Computed properties of CsRb2InI6 (R3)

This crystal was modelled from CsRb2YI6 (R3) by replacing Y by In.

Our DFT code relaxed the cell in r2SCAN, with our DFT code's soft PAW datasets, plane waves to 500 eV, Gaussian smearing of 0.02 eV. That geometry also served for G0W0@HSE06 (VASP). A copy was also relaxed with PBEsol (our DFT code).

Computing times, on virtual CPUs of a shared AMD EPYC server
Method | k-points | One run
r2SCAN (our DFT code) | 3×3×3 | 77 s on 1 CPU
PBEsol (our DFT code) | 3×3×3 | 48 s on 1 CPU
r2SCAN+D3(BJ) (our DFT code) | 3×3×3 | 62 s on 1 CPU
DD-RSH-CAM (VASP) | 2×2×2 | not given
HSE06 (VASP) | 2×2×2 | not given
G0W0@HSE06 (VASP) | 1×1×1 | not given
evGW@r2SCAN (VASP) | 2×2×2 | not given
One run is the wall time to compute the 10-atom cell from scratch, at fixed geometry with those k-points, plus any analysis of its bands, orbitals and charges, which differs between methods. One run of DD-RSH-CAM (VASP) leaves out the run for its permittivity. Semilocal runs correct the energies, forces and stresses of HSE06 (VASP) for a coarse k-mesh, and a single run's time leaves them out.

The G0W0@HSE06 k-mesh misses a band edge, which was reached by a step of 0.08 eV along the r2SCAN bands. Spin-orbit coupling is left out of the properties listed below, though the crystal holds I. The formation energy's elemental references include the I2 molecule.

The crystal is trigonal (R3). Its primitive cell in fractional coordinates:
a, b, c = 9.128, 9.128, 9.128 Å; α, β, γ = 58.98°, 58.98°, 58.98°
Rb 0.7943 0.7943 0.7943
Rb 0.2812 0.2812 0.2812
In 0.4903 0.4903 0.4903
I 0.1587 0.6846 0.3929
I 0.6846 0.3929 0.1587
I 0.3929 0.1587 0.6846
I 0.2751 0.6012 0.8148
I 0.6012 0.8148 0.2751
I 0.8148 0.2751 0.6012
Cs 0.9989 0.9989 0.9989

Method | Band gap (eV) | Formation energy (eV/atom) | Volume per atom (Å³) | Mean static permittivity
r2SCAN | 2.30 | −1.417 | 52.53 | 6.2
G0W0@HSE06 | 4.18 | n/a | n/a | n/a
PBEsol | 1.95 | −1.262 | 50.32 | n/a

In r2SCAN the gap is indirect; the valence edge is mainly I p; the conduction edge is mainly I p and In s. evGW@r2SCAN tends to overestimate gaps. The self-consistent evGW@r2SCAN in the program VASP gives a band gap of 4.64 eV.

At 0 K, r2SCAN finds no imaginary vibration at the zone centre, though PBEsol finds a vibration that is very soft or unstable.